Sc2Fe3In9 (Ama2)

The starting structure is that of Sc2Co3Al9 (Cmcm), with Co replaced by Fe, and Al replaced by In.

VASP relaxed the atoms and the lattice in PBE, with PBE PAW potentials (Sc_sv, Fe_pv, In_d), a 520 eV cutoff, Gaussian smearing of 0.1 eV and 4×4×3 k-points along the computed cell's own vectors. The spins are collinear and spin–orbit coupling is left out, so no moment has an orbital part. An atom's moment is the part within a sphere round it, so the atoms' moments needn't add up to the cell's. In a test, such moments on V to Ni lay typically 0.2 to 0.4 μB from measured ordered moments. In a test, a search of spin orders like the one below ended with antiparallel spins for three in four known antiferromagnets, and with parallel ones for seven in eight ferromagnets.

Computing times, on virtual CPUs of a shared Intel Xeon server
Method | k-points | Work | Runs | Total CPU time
PBE (VASP) | 4×4×3 | 1 cell of 28 atoms, relaxed | 9 | 26 h
A total includes any relaxation, mostly from another method's geometry, and further runs for band edges, spin states, other properties or references, whose cells and meshes can differ.

The relaxed crystal lies within 0.1 Å of the higher symmetry Cmcm. In a test of crystals so near a higher symmetry, about one in twenty had stopped over 1 meV per atom short of its minimum. The PBE formation energy is against the pure elements, each relaxed by the same method, and has no fitted corrections. In a test on known compounds, such values lay typically 0.05 eV per atom from measured enthalpies, and over 0.18 in one case of ten. It doesn't show whether the crystal is stable against other compounds.

The crystal is orthorhombic (Ama2). Its 28-atom cell in fractional coordinates:
a, b, c = 8.062, 8.062, 10.202 Å; α, β, γ = 90°, 90°, 60.74°
Sc 0.3182 0.9932 0.25
Sc 0.6863 0.0031 0.75
Sc 0.0031 0.6863 0.25
Sc 0.9932 0.3182 0.75
Fe 0.6722 0.6722 0
Fe 0.328 0.328 0
Fe 0.328 0.328 0.5
Fe 0.6722 0.6722 0.5
Fe 0.0002 0.0002 0
Fe 0.0002 0.0002 0.5
In 0.6613 0.9971 0.0782
In 0.338 0.0039 0.9226
In 0.338 0.0039 0.5774
In 0.0039 0.338 0.4226
In 0.6613 0.9971 0.4218
In 0.9971 0.6613 0.5782
In 0.9971 0.6613 0.9218
In 0.0039 0.338 0.0774
In 0.3896 0.3344 0.25
In 0.6049 0.6675 0.75
In 0.6675 0.6049 0.25
In 0.3344 0.3896 0.75
In 0.6679 0.3322 0.5673
In 0.3322 0.6679 0.4327
In 0.3322 0.6679 0.0673
In 0.6679 0.3322 0.9327
In 0.909 0.092 0.25
In 0.092 0.909 0.75

Spin moments in μB, in the same order of atoms:
PBE: 0.00 0.00 0.00 0.00 1.86 −1.85 1.85 −1.86 2.09 −2.09 −0.01 −0.01 0.01 0.01 0.01 0.01 −0.01 −0.01 0.00 0.00 0.00 0.00 0.01 0.01 −0.01 −0.01 0.00 0.00

Net spin moment of the 28-atom cell: PBE gives 0.00 μB
Formation energy: PBE gives 0.006 eV/atom
Volume: PBE gives 20.66 Å³ per atom

In PBE the state given has antiparallel spins that cancel, and no gap or one of under 0.1 eV. Its spins started with sizes of 3 μB on Fe. The crystal was first relaxed from a start with parallel spins, and two other patterns of signs were then tried at that geometry. The lower lay 9 meV per atom of Fe below the first state, so it was relaxed in its turn and is the one given. The first had parallel spins, with a net moment of 8.18 μB for this cell. So small a difference leaves the true order open. The relaxation kept the symmetry of the atoms and their starting spins. Any distortions of under 0.02 Å were then averaged out. The crystal started in the space group Cmcm and ended in Ama2. That change may belong to this one state at 0 K, and need not be seen in a sample.